Relaxed structures: BaTiO3

In BaTiO3, one Ti atom in 6 (site 2 of 2) was replaced by Sc or Sb. All runs used one cell of 30 atoms, in which the atoms and the lattice relaxed.

BaTiO3 (C2221), relaxed in r2SCAN+D3(BJ):
{"group": "C222_1", "cell": {"a": 5.734, "b": 9.88, "c": 13.936}, "sites": [["Ba", "4b", 0, 0.0006, 0.75], ["Ba", "8c", 0.0127, 0.334, 0.5967], ["O", "4b", 0, 0.4805, 0.25], ["O", "8c", 0.0006, 0.1647, 0.4196], ["O", "8c", 0.2249, 0.2563, 0.2527], ["O", "8c", 0.2477, 0.0823, 0.5807], ["O", "8c", 0.2484, 0.0839, 0.9193], ["Ti", "4a", 0.024, 0, 0.5], ["Ti", "8c", 0.021, 0.332, 0.3462]]}

Sc substituting for Ti (site 2 of 2) in BaTiO3 (C2221), 1 in 6, spin-polarized, relaxed in r2SCAN:
30
Lattice="2.8984 -4.993 -0.0078 2.8751 4.9794 -0.0014 -0.0226 0.0092 14.2013" pbc="T T T"
Ti 5.649 0.055 0.036
O 2.904 -3.368 1.087
O 1.452 -0.84 1.101
O 4.365 -0.832 1.087
Ba 2.822 1.688 1.368
Ti 2.81 -1.626 2.229
O 1.567 -2.422 3.444
O 2.878 -0.146 3.445
O 4.189 -2.416 3.452
Ba 5.763 -0.008 3.486
Sc 2.91 -1.679 4.926
Ba 2.887 1.654 5.653
O 2.917 -3.412 6.026
O 1.389 -0.804 6.048
O 4.411 -0.823 6.029
Ti 0.002 0.001 7.036
O 4.286 0.843 8.247
O 1.426 0.821 8.342
O 2.877 3.328 8.343
Ba 2.903 -1.675 8.416
Ti 2.863 1.668 9.18
Ba 5.753 -0.002 10.655
O 3.044 0.229 10.666
O 4.201 2.219 10.665
O 1.608 2.392 10.69
Ti 2.74 1.732 12.076
Ba 2.817 -1.632 12.948
O 1.422 0.826 13.009
O 2.869 3.329 13.009
O 4.325 0.817 13.073

Sc substituting for Ti (site 2 of 2) in BaTiO3 (C2221), 1 in 6, spin-polarized, relaxed in PBEsol:
30
Lattice="2.8583 -4.9475 -0.0034 2.8574 4.9469 -0.0009 -0.0107 0.0036 14.0383" pbc="T T T"
Ti 5.654 0.027 -0.003
O 2.867 -3.326 1.083
O 1.43 -0.824 1.091
O 4.316 -0.818 1.082
Ba 2.827 1.661 1.32
Ti 2.81 -1.631 2.151
O 1.557 -2.419 3.4
O 4.176 -2.409 3.415
O 2.876 -0.14 3.401
Ba 5.701 0.004 3.465
Sc 2.866 -1.654 4.885
Ba 2.86 1.647 5.653
O 2.858 -3.373 5.961
O 1.366 -0.79 5.956
O 4.35 -0.79 5.962
Ti 0.007 -0.004 6.987
O 1.426 0.825 8.228
O 4.281 0.827 8.214
O 2.856 3.299 8.227
Ba 2.861 -1.652 8.403
Ti 2.864 1.645 9.14
Ba 5.701 0.006 10.527
O 2.871 0.17 10.557
O 1.568 2.395 10.572
O 4.145 2.378 10.555
Ti 2.801 1.675 11.891
Ba 2.82 -1.632 12.694
O 1.421 0.82 12.889
O 4.303 0.815 12.891
O 2.858 3.309 12.889

Sc substituting for Ti (site 2 of 2) in BaTiO3 (C2221), 1 in 6, spin-polarized, relaxed in r2SCAN+D3(BJ):
30
Lattice="2.8829 -4.9724 -0.0077 2.8651 4.962 0 -0.019 0.011 14.149" pbc="T T T"
Ti 5.644 0.049 0.041
O 2.886 -3.344 1.081
O 1.434 -0.827 1.092
O 4.341 -0.826 1.081
Ba 2.819 1.68 1.364
Ti 2.805 -1.62 2.22
O 1.551 -2.413 3.431
O 4.17 -2.409 3.436
O 2.865 -0.138 3.431
Ba 5.732 -0.001 3.481
Sc 2.885 -1.666 4.91
Ba 2.868 1.652 5.636
O 2.897 -3.391 6.006
O 1.379 -0.796 6.023
O 4.386 -0.815 6.005
Ti -0.009 0.005 7.016
O 4.276 0.84 8.222
O 1.424 0.819 8.31
O 2.868 3.32 8.31
Ba 2.884 -1.665 8.389
Ti 2.844 1.666 9.153
Ba -0.012 0.007 10.626
O 3.038 0.219 10.628
O 4.195 2.223 10.627
O 1.606 2.381 10.648
Ti 2.752 1.719 12.039
Ba 2.822 -1.629 12.894
O 1.421 0.823 12.963
O 4.311 0.82 13.018
O 2.864 3.321 12.963

Sb substituting for Ti (site 2 of 2) in BaTiO3 (C2221), 1 in 6, relaxed in r2SCAN:
30
Lattice="2.879 -4.9866 0 2.879 4.9866 0 0 0 14.0476" pbc="T T T"
O 2.879 -3.319 1.121
O 1.444 -0.834 1.121
O 4.314 -0.834 1.121
Ba 2.879 1.662 1.349
Ti 2.879 -1.662 2.009
O 1.57 -2.418 3.516
O 4.188 -2.418 3.516
O 2.879 -0.151 3.516
Ba 0 0 3.488
Sb 2.879 -1.662 4.826
Ba 2.879 1.662 5.751
O 2.879 -3.327 5.894
O 1.437 -0.83 5.894
O 4.321 -0.83 5.894
Ti 0 0 7.153
O 1.412 0.815 8.159
O 4.346 0.815 8.159
O 2.879 3.356 8.159
Ba 2.879 -1.662 8.415
Ti 2.879 1.662 9.277
O 2.879 0.162 10.525
O 1.58 2.412 10.525
O 4.178 2.412 10.525
Ba 0 0 10.557
Ti 2.879 1.662 11.911
Ba 2.879 -1.662 12.636
O 1.431 0.826 12.912
O 4.327 0.826 12.912
O 2.879 3.334 12.912
Ti 0 0 13.983

Sb substituting for Ti (site 2 of 2) in BaTiO3 (C2221), 1 in 6, relaxed in PBEsol:
30
Lattice="2.8592 -4.9523 0 2.8593 4.9524 0 0.0001 0 13.9733" pbc="T T T"
O 2.859 -3.301 1.115
O 1.43 -0.825 1.114
O 4.289 -0.825 1.114
Ba 2.859 1.651 1.329
Ti 2.859 -1.651 1.996
O 1.544 -2.41 3.489
O 4.175 -2.41 3.489
O 2.859 -0.132 3.489
Ba 0 0 3.461
Sb 2.859 -1.651 4.798
Ba 2.859 1.651 5.725
O 2.859 -3.317 5.871
O 1.416 -0.818 5.871
O 4.302 -0.818 5.872
Ti 0 0 7.114
O 1.407 0.812 8.123
O 4.312 0.812 8.123
O 2.859 3.328 8.123
Ba 2.86 -1.651 8.387
Ti 2.86 1.651 9.223
Ba 0 0 10.503
O 2.859 0.147 10.473
O 1.557 2.403 10.473
O 4.162 2.403 10.473
Ti 2.859 1.651 11.841
Ba 2.859 -1.651 12.561
O 1.421 0.82 12.843
O 4.298 0.82 12.843
O 2.859 3.312 12.843
Ti 0 0 13.908

Sb substituting for Ti (site 2 of 2) in BaTiO3 (C2221), 1 in 6, relaxed in r2SCAN+D3(BJ):
30
Lattice="2.8685 -4.9683 0 2.8685 4.9683 0 0 0 14.0014" pbc="T T T"
O 2.868 -3.309 1.119
O 1.437 -0.83 1.119
O 4.3 -0.83 1.119
Ba 2.868 1.656 1.339
Ti 2.868 -1.656 2.004
O 1.56 -2.412 3.505
O 4.177 -2.412 3.505
O 2.868 -0.145 3.505
Ba 0 0 3.474
Sb 2.868 -1.656 4.811
Ba 2.868 1.656 5.732
O 2.868 -3.317 5.877
O 1.43 -0.826 5.877
O 4.307 -0.826 5.877
Ti 0 0 7.126
O 1.409 0.813 8.133
O 4.328 0.813 8.133
O 2.868 3.341 8.133
Ba 2.868 -1.656 8.391
Ti 2.868 1.656 9.241
Ba 0 0 10.521
O 2.868 0.156 10.492
O 1.569 2.406 10.492
O 4.168 2.406 10.492
Ti 2.868 1.656 11.867
Ba 2.868 -1.656 12.593
O 1.426 0.823 12.87
O 4.311 0.823 12.87
O 2.868 3.322 12.87
Ti 0 0 13.936
